Relaxed structures: SrCu5

One point defect at a time was put into strained SrCu5: Cu vacancy (6-fold site); Sr vacancy. The perfect cell has 36 atoms. Its lattice was held, and the atoms relaxed.

SrCu5 (P6/mmm), under +3% of biaxial strain in the (0001) plane, relaxed in PBE (Quantum ESPRESSO):
{"group": "P6/mmm", "cell": {"a": 5.464, "c": 3.924}, "sites": [["Cu", "2c", "1/3", "2/3", 0], ["Cu", "3g", 0, 0.5, 0.5], ["Sr", "1a", 0, 0, 0]]}

A neutral Cu vacancy (6-fold site) in SrCu5 (P6/mmm), under +3% of biaxial strain in the (0001) plane, 36-atom cell, relaxed in PBE (Quantum ESPRESSO):
{"group": "R32", "cell": {"a": 9.464, "c": 23.541}, "sites": [["Cu", "3b", 0, 0, 0.5], ["Cu", "6c", 0, 0, 0.1654], ["Cu", "6c", 0, 0, 0.3333], ["Cu", "9d", 0, 0.3445, 0], ["Cu", "9e", 0, 0.3317, 0.5], ["Cu", "18f", 0.0003, 0.1677, 0.9166], ["Cu", "18f", 0.0006, 0.166, 0.2496], ["Cu", "18f", 0.001, 0.1666, 0.4167], ["Sr", "9d", 0, 0.68, 0], ["Sr", "9e", 0, 0.6662, 0.5]]}

A neutral Sr vacancy in SrCu5 (P6/mmm), under +3% of biaxial strain in the (0001) plane, 36-atom cell, relaxed in PBE (Quantum ESPRESSO):
{"group": "R-3m", "cell": {"a": 9.464, "c": 23.541}, "sites": [["Cu", "18f", 0, 0.3115, 0], ["Cu", "18g", 0, 0.3314, 0.5], ["Cu", "18h", 0.0002, 0.5001, 0.9188], ["Cu", "18h", 0.0094, 0.5047, 0.2496], ["Cu", "18h", 0.0105, 0.5053, 0.4182], ["Sr", "3b", 0, 0, 0.5], ["Sr", "6c", 0, 0, 0.1546], ["Sr", "6c", 0, 0, 0.3314]]}
